Relaxed structures: Hf5PtZn4

In Hf5PtZn4, one Zn atom in 16 (next to 8 Hf, 1 Pt and 5 Zn) was replaced by Al, In or Hg. All runs used one cell of 40 atoms, in which the atoms and the lattice relaxed.

Hf5PtZn4 (P4/mmm), relaxed in r2SCAN:
{"group": "P4/mmm", "cell": {"a": 3.333, "c": 16.011}, "sites": [["Hf", "1a", 0, 0, 0], ["Hf", "2g", 0, 0, 0.2], ["Hf", "2g", 0, 0, 0.4006], ["Pt", "1d", 0.5, 0.5, 0.5], ["Zn", "2h", 0.5, 0.5, 0.0998], ["Zn", "2h", 0.5, 0.5, 0.2981]]}

Al substituting for Zn (next to 8 Hf, 1 Pt and 5 Zn) in Hf5PtZn4 (P4/mmm), 1 in 16, relaxed in r2SCAN:
{"group": "I4mm", "cell": {"a": 6.693, "c": 31.845}, "sites": [["Al", "2a", 0, 0, 0.401], ["Hf", "8c", 0.2452, 0.2452, 0.9506], ["Hf", "8c", 0.2476, 0.2476, 0.5499], ["Hf", "8c", 0.2489, 0.2489, 0.1501], ["Hf", "8c", 0.2493, 0.2493, 0.8496], ["Hf", "8c", 0.2495, 0.2495, 0.75], ["Pt", "2a", 0, 0, 0.0028], ["Pt", "2a", 0, 0, 0.4949], ["Pt", "4b", 0, 0.5, 0.0007], ["Zn", "2a", 0, 0, 0.0998], ["Zn", "2a", 0, 0, 0.2006], ["Zn", "2a", 0, 0, 0.2994], ["Zn", "2a", 0, 0, 0.6025], ["Zn", "2a", 0, 0, 0.6995], ["Zn", "2a", 0, 0, 0.7997], ["Zn", "2a", 0, 0, 0.8979], ["Zn", "4b", 0, 0.5, 0.1011], ["Zn", "4b", 0, 0.5, 0.2002], ["Zn", "4b", 0, 0.5, 0.2997], ["Zn", "4b", 0, 0.5, 0.3991]]}

Al substituting for Zn (next to 8 Hf, 1 Pt and 5 Zn) in Hf5PtZn4 (P4/mmm), 1 in 16, relaxed in PBEsol:
{"group": "I4mm", "cell": {"a": 6.645, "c": 31.668}, "sites": [["Al", "2a", 0, 0, 0.401], ["Hf", "8c", 0.2451, 0.2451, 0.9507], ["Hf", "8c", 0.2475, 0.2475, 0.55], ["Hf", "8c", 0.2488, 0.2488, 0.1501], ["Hf", "8c", 0.2492, 0.2492, 0.8495], ["Hf", "8c", 0.2495, 0.2495, 0.7499], ["Pt", "2a", 0, 0, 0.0027], ["Pt", "2a", 0, 0, 0.4959], ["Pt", "4b", 0, 0.5, 0.0006], ["Zn", "2a", 0, 0, 0.0997], ["Zn", "2a", 0, 0, 0.2006], ["Zn", "2a", 0, 0, 0.2993], ["Zn", "2a", 0, 0, 0.6025], ["Zn", "2a", 0, 0, 0.6995], ["Zn", "2a", 0, 0, 0.7996], ["Zn", "2a", 0, 0, 0.8979], ["Zn", "4b", 0, 0.5, 0.101], ["Zn", "4b", 0, 0.5, 0.2002], ["Zn", "4b", 0, 0.5, 0.2996], ["Zn", "4b", 0, 0.5, 0.3991]]}

In substituting for Zn (next to 8 Hf, 1 Pt and 5 Zn) in Hf5PtZn4 (P4/mmm), 1 in 16, relaxed in r2SCAN:
{"group": "I4mm", "cell": {"a": 6.702, "c": 32.028}, "sites": [["Hf", "8c", 0.2439, 0.2439, 0.8481], ["Hf", "8c", 0.2445, 0.2445, 0.952], ["Hf", "8c", 0.2488, 0.2488, 0.5506], ["Hf", "8c", 0.2491, 0.2491, 0.249], ["Hf", "8c", 0.2498, 0.2498, 0.15], ["In", "2a", 0, 0, 0.3992], ["Pt", "2a", 0, 0, 0.0034], ["Pt", "2a", 0, 0, 0.5016], ["Pt", "4b", 0, 0.5, 0.0007], ["Zn", "2a", 0, 0, 0.101], ["Zn", "2a", 0, 0, 0.1995], ["Zn", "2a", 0, 0, 0.2994], ["Zn", "2a", 0, 0, 0.6019], ["Zn", "2a", 0, 0, 0.6999], ["Zn", "2a", 0, 0, 0.7967], ["Zn", "2a", 0, 0, 0.8992], ["Zn", "4b", 0, 0.5, 0.1015], ["Zn", "4b", 0, 0.5, 0.1997], ["Zn", "4b", 0, 0.5, 0.2986], ["Zn", "4b", 0, 0.5, 0.3991]]}

In substituting for Zn (next to 8 Hf, 1 Pt and 5 Zn) in Hf5PtZn4 (P4/mmm), 1 in 16, relaxed in PBEsol:
{"group": "I4mm", "cell": {"a": 6.651, "c": 31.866}, "sites": [["Hf", "8c", 0.2435, 0.2435, 0.8481], ["Hf", "8c", 0.2446, 0.2446, 0.9521], ["Hf", "8c", 0.2488, 0.2488, 0.5507], ["Hf", "8c", 0.2489, 0.2489, 0.249], ["Hf", "8c", 0.2499, 0.2499, 0.15], ["In", "2a", 0, 0, 0.3991], ["Pt", "2a", 0, 0, 0.0032], ["Pt", "2a", 0, 0, 0.5013], ["Pt", "4b", 0, 0.5, 0.0008], ["Zn", "2a", 0, 0, 0.101], ["Zn", "2a", 0, 0, 0.1995], ["Zn", "2a", 0, 0, 0.2995], ["Zn", "2a", 0, 0, 0.6019], ["Zn", "2a", 0, 0, 0.6999], ["Zn", "2a", 0, 0, 0.7964], ["Zn", "2a", 0, 0, 0.8994], ["Zn", "4b", 0, 0.5, 0.1014], ["Zn", "4b", 0, 0.5, 0.1997], ["Zn", "4b", 0, 0.5, 0.2986], ["Zn", "4b", 0, 0.5, 0.3992]]}

Hg substituting for Zn (next to 8 Hf, 1 Pt and 5 Zn) in Hf5PtZn4 (P4/mmm), 1 in 16, relaxed in r2SCAN:
{"group": "I4mm", "cell": {"a": 6.679, "c": 32.212}, "sites": [["Hf", "8c", 0.2429, 0.2429, 0.8484], ["Hf", "8c", 0.2486, 0.2486, 0.2491], ["Hf", "8c", 0.2488, 0.2488, 0.0506], ["Hf", "8c", 0.249, 0.249, 0.6501], ["Hf", "8c", 0.2496, 0.2496, 0.9517], ["Hg", "2a", 0, 0, 0.3962], ["Pt", "2a", 0, 0, 0.5056], ["Pt", "2a", 0, 0, 0.9998], ["Pt", "4b", 0, 0.5, 0.0008], ["Zn", "2a", 0, 0, 0.1024], ["Zn", "2a", 0, 0, 0.199], ["Zn", "2a", 0, 0, 0.2999], ["Zn", "2a", 0, 0, 0.6003], ["Zn", "2a", 0, 0, 0.7005], ["Zn", "2a", 0, 0, 0.7965], ["Zn", "2a", 0, 0, 0.9008], ["Zn", "4b", 0, 0.5, 0.1015], ["Zn", "4b", 0, 0.5, 0.1997], ["Zn", "4b", 0, 0.5, 0.2988], ["Zn", "4b", 0, 0.5, 0.399]]}

Hg substituting for Zn (next to 8 Hf, 1 Pt and 5 Zn) in Hf5PtZn4 (P4/mmm), 1 in 16, relaxed in PBEsol:
{"group": "I4mm", "cell": {"a": 6.612, "c": 32.192}, "sites": [["Hf", "8c", 0.2423, 0.2423, 0.8484], ["Hf", "8c", 0.2481, 0.2481, 0.2491], ["Hf", "8c", 0.2485, 0.2485, 0.0506], ["Hf", "8c", 0.2486, 0.2486, 0.65], ["Hf", "8c", 0.2499, 0.2499, 0.4518], ["Hg", "2a", 0, 0, 0.396], ["Pt", "2a", 0, 0, 0.505], ["Pt", "2a", 0, 0, 0.9998], ["Pt", "4b", 0, 0.5, 0.001], ["Zn", "2a", 0, 0, 0.1025], ["Zn", "2a", 0, 0, 0.1988], ["Zn", "2a", 0, 0, 0.3002], ["Zn", "2a", 0, 0, 0.6001], ["Zn", "2a", 0, 0, 0.7007], ["Zn", "2a", 0, 0, 0.7962], ["Zn", "2a", 0, 0, 0.9011], ["Zn", "4b", 0, 0.5, 0.1015], ["Zn", "4b", 0, 0.5, 0.1997], ["Zn", "4b", 0, 0.5, 0.2988], ["Zn", "4b", 0, 0.5, 0.3991]]}
